Computed properties of InGaAsBi (I212121)

This crystal was built from InGaAsSb (I212121; itself made from GaSb by substitution) by replacing Sb by Bi.

How was it computed?
The geometry is from r2SCAN (our DFT code, 500 eV cutoff) under symmetry constraints. Values from PBEsol (our DFT code) follow a separate relaxation.

Computing times, on virtual CPUs of a shared AMD EPYC server
Method | k-points | One run
r2SCAN (our DFT code) | 5×5×5 | 63 s on 1 CPU
PBEsol (our DFT code) | 5×5×5 | 45 s on 1 CPU
r2SCAN+D3(BJ) (GPAW) | 5×5×5 | not given
MS1 (VASP) | 5×5×5 | not given
HISS (our DFT code) | 3×3×3 | 74 s on 1 CPU
HSE06 (our DFT code) | 3×3×3 | 92 s on 1 CPU
One run is the wall time to compute the 8-atom cell from scratch, at fixed geometry with those k-points, plus any analysis of its bands, orbitals and charges, which differs between methods. Semilocal runs correct the energies, forces and stresses of HSE06 (our DFT code) for a coarse k-mesh, and a single run's time leaves them out.

For the thermal conductivity, force constants were fitted to randomly displaced supercells, with k-meshes of their own, for the phonons' Boltzmann equation with three-phonon, four-phonon and isotope scattering. The crystal is perfect, ordered and at its 0 K volume, and conduction and scattering by electrons are left out. With r2SCAN or PBEsol, half of about 90 measured crystals came within a fifth and nine in ten within a factor of 2, not counting the softest and most anharmonic, for which no value is given. Where a gap was too narrow for Born charges, long-range dipole forces are left out, which in tests changed a value by up to about 10%. A random alloy can conduct several times less than an ordered one, and tens of times less if its masses differ widely. A learned potential lacks long-range dipole forces, and is typically 10 to 25% from DFT.

Where are the atoms?
The crystal is orthorhombic (I212121). Its primitive cell in JSON:
{"lattice_angstrom": [[-3.1063, 3.1079, 6.2238], [3.1063, -3.1079, 6.2238], [3.1063, 3.1079, -6.2238]], "species": ["Ga", "Ga", "As", "As", "In", "In", "Bi", "Bi"], "fractional": [[0.8607, 0.1107, 0.75], [0.6393, 0.3893, 0.25], [0.523, 0.25, 0.773], [0.977, 0.75, 0.727], [0.3653, 0.6153, 0.75], [0.1347, 0.8847, 0.25], [0.25, 0.4734, 0.2234], [0.75, 0.0266, 0.2766]]}

What is known of its stability?
At 0 K, r2SCAN finds no imaginary vibration at the zone centre.

What does the calculation predict?
Formation energy (eV/atom): r2SCAN gives −0.177, PBEsol gives −0.047
Volume per atom (Å³): r2SCAN gives 30.04, PBEsol gives 29.71
Mean lattice thermal conductivity at 300 K (W/(m K)): r2SCAN gives 5.2, PBEsol gives 3.5
Bulk modulus (GPa): PBEsol gives 48

It has no band gap in r2SCAN. It has none in HSE06 either.